Relaxed structures: Al2PAs

One point defect at a time was put into strained Al2PAs: Al-on-As antisite; P interstitial. The perfect cell has 28 atoms. Its lattice was held, and the atoms relaxed.

Al2PAs (R3m), under +1.2% of biaxial strain in the (0001) plane ({111} on the underlying cubic axes), relaxed in PBE (Quantum ESPRESSO):
{"group": "R3m", "cell": {"a": 4.019, "c": 19.354}, "sites": [["Al", "3a", 0, 0, 0.1227], ["Al", "3a", 0, 0, 0.628], ["As", "3a", 0, 0, 0.4998], ["P", "3a", 0, 0, 0.9994]]}

A neutral Al-on-As antisite in Al2PAs (R3m), under +1.2% of biaxial strain in the (0001) plane ({111} on the underlying cubic axes), 28-atom cell, spin-polarized, relaxed in PBE (Quantum ESPRESSO):
{"group": "R3", "cell": {"a": 10.634, "c": 19.354}, "sites": [["Al", "3a", 0, 0, 0.0662], ["Al", "3a", 0, 0, 0.4487], ["Al", "3a", 0, 0, 0.938], ["Al", "9b", 0.0489, 0.2446, 0.1203], ["Al", "9b", 0.0504, 0.2388, 0.6106], ["Al", "9b", 0.1414, 0.7155, 0.4476], ["Al", "9b", 0.1424, 0.7159, 0.9427], ["As", "9b", 0.0492, 0.2384, 0.7385], ["As", "9b", 0.1439, 0.7156, 0.0706], ["P", "3a", 0, 0, 0.5723], ["P", "9b", 0.0488, 0.2406, 0.242], ["P", "9b", 0.1411, 0.7149, 0.5693]]}

A neutral P interstitial in Al2PAs (R3m), under +1.2% of biaxial strain in the (0001) plane ({111} on the underlying cubic axes), 28-atom cell, spin-polarized, relaxed in PBE (Quantum ESPRESSO):
29
Lattice="-4.0191 4.6409 -6.4515 2.0096 5.8011 6.4515 6.0287 1.1602 -6.4515" pbc="T T T"
Al 4.021 4.628 -8.842
Al -0.014 4.663 -8.793
Al 1.986 8.105 -8.788
P 3.943 4.627 -6.458
P 5.969 1.308 -6.422
P 0.094 4.644 -6.418
P 1.896 8.139 -6.42
Al 3.985 2.373 -5.694
Al -1.943 5.674 -5.658
Al 2.02 5.851 -5.692
Al 3.668 9.498 -5.629
As -0.023 2.298 -3.266
As -0.006 9.323 -3.265
As 4.003 2.328 -3.218
As -2.01 5.799 -3.167
As 2.019 5.782 -3.224
As 6.023 5.768 -3.179
As 3.986 9.294 -3.199
Al 1.975 3.444 -2.361
Al 0.01 6.993 -2.4
Al 4.013 6.96 -2.384
P -0.276 8.023 -0.152
P 0.795 6.17 -0.108
P 2.047 3.284 0.023
P 4.093 6.971 -0.009
Al 3.922 4.659 0.715
Al 2.094 8.124 0.702
Al -0.005 4.217 0.843
Al 2.001 5.803 4.09
